Relaxed structures: PbZnSSe

The amount of Al in PbZnSSe was varied, by putting it in place of one Pb atom (3-fold site) in cells of 32 and 16 atoms. In each cell the atoms and the lattice relaxed.

PbZnSSe (P3m1), relaxed in PBE+D3(BJ) (GPAW):
{"group": "P3m1", "cell": {"a": 3.913, "c": 15.156}, "sites": [["Pb", "1b", "1/3", "2/3", 0.4417], ["Pb", "1c", "2/3", "1/3", 0.0596], ["S", "1a", 0, 0, 0.8674], ["S", "1c", "2/3", "1/3", 0.6639], ["Se", "1a", 0, 0, 0.169], ["Se", "1c", "2/3", "1/3", 0.3373], ["Zn", "1b", "1/3", "2/3", 0.6312], ["Zn", "1c", "2/3", "1/3", 0.8299]]}

Al substituting for Pb (3-fold site) in PbZnSSe (P3m1), 12.5% Al, spin-polarized, relaxed in PBE+D3(BJ) (GPAW):
{"group": "P3m1", "cell": {"a": 7.806, "c": 15.329}, "sites": [["Al", "1a", 0, 0, 0.1756], ["Pb", "1b", "1/3", "2/3", 0.4362], ["Pb", "3d", 0.3528, 0.1764, 0.4441], ["Pb", "3d", 0.504, 0.0079, 0.045], ["S", "1a", 0, 0, 0.6654], ["S", "1c", "2/3", "1/3", 0.8619], ["S", "3d", 0.0021, 0.5011, 0.6621], ["S", "3d", 0.1673, 0.3347, 0.8663], ["Se", "1a", 0, 0, 0.3424], ["Se", "1c", "2/3", "1/3", 0.1575], ["Se", "3d", 0.1741, 0.3482, 0.1601], ["Se", "3d", 0.5012, 0.0024, 0.3358], ["Zn", "1a", 0, 0, 0.8325], ["Zn", "1b", "1/3", "2/3", 0.6241], ["Zn", "3d", 0.0032, 0.5016, 0.8235], ["Zn", "3d", 0.3328, 0.1664, 0.6313]]}

Al substituting for Pb (3-fold site) in PbZnSSe (P3m1), 25% Al, relaxed in PBE+D3(BJ) (GPAW):
16
Lattice="1.9567 -3.3891 0 -3.9134 0 0 0 0 -29.4338" pbc="T T T"
S 1.7 -3.244 -27.947
Zn -0.257 -2.115 -27.199
S -0.257 -2.115 -24.883
Zn -2.213 -0.985 -24.141
Pb -2.213 -0.985 -21.369
Se -0.257 -2.115 -19.812
Se 1.7 -3.244 -17.3
Pb -0.257 -2.115 -15.637
S 1.7 -3.244 -12.696
Zn -0.257 -2.115 -12.147
S -0.257 -2.115 -9.613
Zn -2.213 -0.985 -9.149
Pb -2.213 -0.985 -6.232
Se -0.257 -2.115 -4.626
Se -2.213 -0.985 -1.721
Al 1.7 -3.244 -0.795
